Relaxed structures: Ti4CN3

Biaxial strain was applied to Ti4CN3 in the (010) plane. Positive strain is tensile. The atoms and the rest of the lattice relaxed, so that the only stress is the imposed one.

Ti4CN3 (Cmmm), -0.8% biaxial strain in the (010) plane, relaxed in PBEsol (VASP):
{"group": "Cmmm", "cell": {"a": 5.936, "b": 8.485, "c": 2.963}, "sites": [["C", "2a", 0, 0, 0], ["N", "2b", 0, 0.5, 0], ["N", "4f", 0.25, 0.25, 0.5], ["Ti", "4h", 0.249, 0, 0.5], ["Ti", "4i", 0, 0.2475, 0]]}

Ti4CN3 (Cmmm), +0.8% biaxial strain in the (010) plane, relaxed in PBEsol (VASP):
{"group": "Cmmm", "cell": {"a": 6.032, "b": 8.432, "c": 3.01}, "sites": [["C", "2a", 0, 0, 0], ["N", "2b", 0, 0.5, 0], ["N", "4f", 0.25, 0.25, 0.5], ["Ti", "4h", 0.2478, 0, 0.5], ["Ti", "4i", 0, 0.2484, 0]]}

Ti4CN3 (Cmmm), +1.6% biaxial strain in the (010) plane, relaxed in PBEsol (VASP):
{"group": "Cmmm", "cell": {"a": 6.08, "b": 8.405, "c": 3.034}, "sites": [["C", "2a", 0, 0, 0], ["N", "2b", 0, 0.5, 0], ["N", "4f", 0.25, 0.25, 0.5], ["Ti", "4h", 0.247, 0, 0.5], ["Ti", "4i", 0, 0.2489, 0]]}

Ti4CN3 (Cmmm), +1.6% biaxial strain in the (010) plane, other dimensions held, relaxed in PBEsol (VASP):
{"group": "Cmmm", "cell": {"a": 6.08, "b": 8.458, "c": 3.034}, "sites": [["C", "2a", 0, 0, 0], ["N", "2b", 0, 0.5, 0], ["N", "4f", 0.25, 0.25, 0.5], ["Ti", "4h", 0.2473, 0, 0.5], ["Ti", "4i", 0, 0.2485, 0]]}
